Crystal record: BaSrCaIn2Sb4 (P21/m)

BaSrCaIn2Sb4 was modelled from Ba2CaIn2Sb4 (C2/m) by making a 2 + 2 superlattice of Ba and Sr (100) planes (on the ordered crystal's own axes).

Method
r2SCAN: meta-GGA DFT (VASP), gave the structure
PBEsol: plane-wave DFT (VASP), relaxed for itself
MACE-MPA-0: machine-learned potential, relaxed for itself

Computing times, on virtual CPUs of a shared Intel Xeon server
Method | k-points | One run
r2SCAN (VASP) | 6×4×2 | not given
r2SCAN (GPAW) | 6×4×2 | 23 min on 8 CPUs
PBEsol (VASP) | 6×4×2 | not given
rMS-RPBEl (VASP) | 6×4×2 | not given
MACE-MPA-0 | n/a | under 1 s on 1 CPU
One run is the wall time to compute the 18-atom cell from scratch, at fixed geometry with those k-points, plus any analysis of its bands, orbitals and charges, which differs between methods.

The density of states is a broadened average over interpolated bands, and can be 20% or more from the value at the Fermi level itself.

Structure
data_BaSrCaIn2Sb4
_symmetry_space_group_name_H-M 'P21/m'
_symmetry_Int_Tables_number 11
_cell_length_a 7.968
_cell_length_b 4.72
_cell_length_c 16.217
_cell_angle_alpha 90
_cell_angle_beta 98.61
_cell_angle_gamma 90
loop_
_atom_site_label
_atom_site_fract_x
_atom_site_fract_y
_atom_site_fract_z
Ca1 0.2465 0.25 0.2454
In1 0.0811 0.75 0.0804
In2 0.5747 0.25 0.5861
Sb1 0.2572 0.25 0.0345
Sb2 0.2521 0.25 0.4591
Sb3 0.4744 0.25 0.746
Sb4 0.0349 0.25 0.7639
Sr1 0.6849 0.25 0.1241
Ba1 0.8084 0.25 0.3758

Properties
Property | Method and value
Formation energy (eV/atom) | r2SCAN gives −0.860, PBEsol gives −0.703, MACE-MPA-0 gives −0.693
Volume per atom (Å³) | r2SCAN gives 33.50, PBEsol gives 31.74, MACE-MPA-0 gives 33.72
Bulk modulus (GPa) | MACE-MPA-0 gives 28
Density of states within 0.4 eV of E_F (states/eV per atom) | r2SCAN gives 0.20, PBEsol gives 0.27

It has no band gap in r2SCAN.

Stability
At 0 K, MACE-MPA-0 finds a vibration that is very soft or unstable.